Relaxed structures: WSSe

One point defect at a time was put into WSSe: S vacancy; Se vacancy. The perfect cell has 24 atoms. Its lattice was held, and the atoms relaxed.

A neutral Se vacancy in WSSe (P-3m1), 24-atom cell, relaxed in PBE+D3(BJ) (VASP):
{"group": "P3m1", "cell": {"a": 6.432, "c": 12.469}, "sites": [["S", "1a", 0, 0, 0.6129], ["S", "1c", "2/3", "1/3", 0.3826], ["S", "3d", 0.0071, 0.5036, 0.6196], ["S", "3d", 0.1669, 0.3338, 0.3826], ["Se", "1c", "2/3", "1/3", 0.1211], ["Se", "3d", 0.1662, 0.3323, 0.121], ["Se", "3d", 0.5006, 0.0012, 0.8785], ["W", "1a", 0, 0, 0.2595], ["W", "1c", "2/3", "1/3", 0.741], ["W", "3d", 0.0001, 0.5001, 0.2589], ["W", "3d", 0.1593, 0.3186, 0.7411]]}
